Trigonal CsNa2LaCl6 from first principles

This crystal was derived from KNa2YCl6 (R3) by replacing K by Cs, then replacing Y by La.

The geometry is from r2SCAN (our DFT code, 500 eV cutoff) under symmetry constraints. Values from the hybrid HSE06 (VASP), PBEsol (our DFT code) and the machine-learned potential PET-OMAD-S follow a separate relaxation.

Computing times, on virtual CPUs of a shared AMD EPYC server
Method | k-points | One run
r2SCAN (our DFT code) | 4×4×4 | 38 s on 1 CPU
PBEsol (our DFT code) | 4×4×4 | 22 s on 1 CPU
r2SCAN+D3(BJ)-ATM (our DFT code) | 4×4×4 | 38 s on 1 CPU
HISS (our DFT code) | 2×2×2 | 49 s on 1 CPU
HSE06 (VASP) | 2×2×2 | not given
PET-OMAD-S | n/a | 1 s on 1 CPU
One run is the wall time to compute the 10-atom cell from scratch, at fixed geometry with those k-points, plus any analysis of its bands, orbitals and charges, which differs between methods. Semilocal runs correct the energies, forces and stresses of HISS (our DFT code) and HSE06 (VASP) for a coarse k-mesh, and a single run's time leaves them out.

The HSE06 k-mesh is coarse, which can put its gap about 0.05 eV off.

Property | r2SCAN | HSE06 | PBEsol | PET-OMAD-S
Band gap (eV) | 4.98 | 6.53 | 4.55 | n/a
Formation energy (eV/atom) | −2.384 | −2.224 | −2.122 | −1.981
Volume per atom (Å³) | 30.75 | 31.67 | 30.29 | 29.87
Mean static permittivity | 6.1 | n/a | 6.5 | n/a
Bulk modulus (GPa) | n/a | n/a | 15 | 15
Harmonic-mean electron mass (m_e) | n/a | 0.497 | n/a | n/a
Long-wavelength refractive index | 1.60 | n/a | 1.65 | n/a
Shear modulus (GPa) | n/a | n/a | 6 | 7
Debye temperature from elasticity (K) | n/a | n/a | 150 | 162
Highest TO phonon at Γ (cm⁻¹) | 247 | n/a | 246 | 228

In r2SCAN the valence edge is mainly Cl p; the conduction edge is mainly La f. TM in the program VASP has no result, as its relaxation didn't settle in 14 steps.

At 0 K, r2SCAN finds no imaginary vibration at the zone centre.

Trigonal, R3 (No. 146, hexagonal axes), with a = 7.340 Å, c = 19.773 Å
Na 3a (0, 0, 0.1964), 3a (0, 0, 0.7112)
Cl 9b (0.3324, 0.0112, 0.1170), 9b (0.2229, 0.3488, 0.2764)
Cs 3a (0, 0, 0.9774)
La 3a (0, 0, 0.5130)

Cs has 6 Cl at 3.38 to 3.66 Å; Na has 6 Cl at 2.75 to 2.87 Å; La has 6 Cl at 2.81 to 2.82 Å.